Crystal record: Co4Pt6Ni2Cu3Au (P1)

Co4Pt6Ni2Cu3Au was derived from Co2Pt3NiCu2 (C2/m; itself made from PtCu by substitution) by replacing 25% of the Cu by Au in an ordered pattern.

Method
We optimised the atoms and lattice with plane-wave PBEsol. We then ran the hybrid HSE06 on the result.

Computing times, on virtual CPUs of a shared AMD EPYC server
Method | k-points | One run
PBEsol | 8×7×4 | 3.1 min on 8 CPUs
r2SCAN | 8×7×4 | 6.2 min on 6 CPUs
HSE06 | 8×7×4 | 12 min on 16 CPUs
One run is the wall time to compute the 16-atom cell from scratch, at fixed geometry with those k-points, plus any analysis of its bands, orbitals and charges, which differs between methods.

HSE06 tends to make a metal's bands too wide and its moments too large, so a GGA is often nearer to measurement. Bulk Co4Pt6Ni2Cu3Au was computed with parallel spins. At its relaxed geometry under PBEsol, one antiparallel start ends about 170 meV per magnetic atom higher, and no other order was tried.

Properties
Formation energy (eV/atom): PBEsol gives −0.033
Spin moment per atom (μB): PBEsol gives 0.61, HSE06 gives 0.70
Volume per atom (Å³): PBEsol gives 12.95

It has no band gap in PBEsol, and the states at the Fermi level are mainly Co d and Pt d. It has none in HSE06 either.

Stability
At 0 K, the machine-learned potential MACE-MPA-0 finds no imaginary vibration in a supercell of 64 atoms.

Structure
The crystal is triclinic, P1 (No. 1), with a = 4.507 Å, b = 5.351 Å, c = 9.474 Å, α = 98.0°, β = 103.0°, γ = 107.3°. Its sites are Co (0.618, 0.933, 0.105), (0.616, 0.426, 0.103), (0.381, 0.065, 0.889), (0.382, 0.571, 0.891); Ni (0.001, 0.245, 0.997), (0.001, 0.753, 0.999); Au (0.874, 0.810, 0.369); Cu (0.874, 0.310, 0.368), (0.130, 0.194, 0.639), (0.125, 0.689, 0.636); Pt (0.241, 0.613, 0.228), (0.260, 0.124, 0.234), (0.507, 0.008, 0.507), (0.486, 0.497, 0.503), (0.752, 0.879, 0.764), (0.754, 0.382, 0.767).